Relaxed structures: Ta2AgAl5

In Ta2AgAl5, one Ag atom in 4 was replaced by Cu, Pt or Pb. All runs used one cell of 32 atoms, in which the atoms and the lattice relaxed.

Cu substituting for Ag in Ta2AgAl5 (P4/mmm), 1 in 4, relaxed in r2SCAN (VASP):
{"group": "I4/mmm", "cell": {"a": 7.738, "c": 17.148}, "sites": [["Ag", "2a", 0, 0, 0], ["Ag", "4c", 0, 0.5, 0], ["Al", "8f", 0.25, 0.25, 0.25], ["Al", "16n", 0, 0.247, 0.3767], ["Al", "16n", 0, 0.2512, 0.1226], ["Cu", "2b", 0, 0, 0.5], ["Ta", "4d", 0, 0.5, 0.25], ["Ta", "4e", 0, 0, 0.2492], ["Ta", "8h", 0.2424, 0.2424, 0.5]]}

Cu substituting for Ag in Ta2AgAl5 (P4/mmm), 1 in 4, relaxed in PBE (VASP):
{"group": "I4/mmm", "cell": {"a": 7.795, "c": 17.259}, "sites": [["Ag", "2a", 0, 0, 0], ["Ag", "4c", 0, 0.5, 0], ["Al", "8f", 0.25, 0.25, 0.25], ["Al", "16n", 0, 0.247, 0.3769], ["Al", "16n", 0, 0.2512, 0.1223], ["Cu", "2b", 0, 0, 0.5], ["Ta", "4d", 0, 0.5, 0.25], ["Ta", "4e", 0, 0, 0.2492], ["Ta", "8h", 0.2424, 0.2424, 0.5]]}

Pt substituting for Ag in Ta2AgAl5 (P4/mmm), 1 in 4, relaxed in r2SCAN (VASP):
{"group": "I4mm", "cell": {"a": 7.79, "c": 17.078}, "sites": [["Ag", "2a", 0, 0, 0.2415], ["Ag", "4b", 0, 0.5, 0.234], ["Al", "8c", 0.2492, 0.2492, 0.4975], ["Al", "8d", 0, 0.2422, 0.3685], ["Al", "8d", 0, 0.247, 0.622], ["Al", "8d", 0, 0.2485, 0.1219], ["Al", "8d", 0, 0.2822, 0.8724], ["Pt", "2a", 0, 0, 0.8069], ["Ta", "2a", 0, 0, 0.4976], ["Ta", "2a", 0, 0, 0.9911], ["Ta", "4b", 0, 0.5, 0.4977], ["Ta", "8c", 0.2377, 0.2377, 0.7486]]}

Pt substituting for Ag in Ta2AgAl5 (P4/mmm), 1 in 4, relaxed in PBE (VASP):
{"group": "I4mm", "cell": {"a": 7.844, "c": 17.19}, "sites": [["Ag", "2a", 0, 0, 0.2451], ["Ag", "4b", 0, 0.5, 0.2373], ["Al", "8c", 0.2492, 0.2492, 0.5009], ["Al", "8d", 0, 0.2419, 0.3716], ["Al", "8d", 0, 0.2461, 0.6258], ["Al", "8d", 0, 0.2485, 0.1257], ["Al", "8d", 0, 0.2832, 0.8756], ["Pt", "2a", 0, 0, 0.8112], ["Ta", "2a", 0, 0, 0.5009], ["Ta", "2a", 0, 0, 0.9944], ["Ta", "4b", 0, 0.5, 0.0013], ["Ta", "8c", 0.2374, 0.2374, 0.752]]}

Pb substituting for Ag in Ta2AgAl5 (P4/mmm), 1 in 4, relaxed in r2SCAN (VASP):
{"group": "I4/mmm", "cell": {"a": 7.815, "c": 17.207}, "sites": [["Ag", "2a", 0, 0, 0], ["Ag", "4c", 0, 0.5, 0], ["Al", "8f", 0.25, 0.25, 0.25], ["Al", "16n", 0, 0.2472, 0.1237], ["Al", "16n", 0, 0.2573, 0.3726], ["Pb", "2b", 0, 0, 0.5], ["Ta", "4d", 0, 0.5, 0.25], ["Ta", "4e", 0, 0, 0.2499], ["Ta", "8h", 0.249, 0.249, 0.5]]}

Pb substituting for Ag in Ta2AgAl5 (P4/mmm), 1 in 4, relaxed in PBE (VASP):
{"group": "I4/mmm", "cell": {"a": 7.867, "c": 17.334}, "sites": [["Ag", "2a", 0, 0, 0], ["Ag", "4c", 0, 0.5, 0], ["Al", "8f", 0.25, 0.25, 0.25], ["Al", "16n", 0, 0.2472, 0.1235], ["Al", "16n", 0, 0.2574, 0.3726], ["Pb", "2b", 0, 0, 0.5], ["Ta", "4d", 0, 0.5, 0.25], ["Ta", "4e", 0, 0, 0.2499], ["Ta", "8h", 0.2492, 0.2492, 0.5]]}
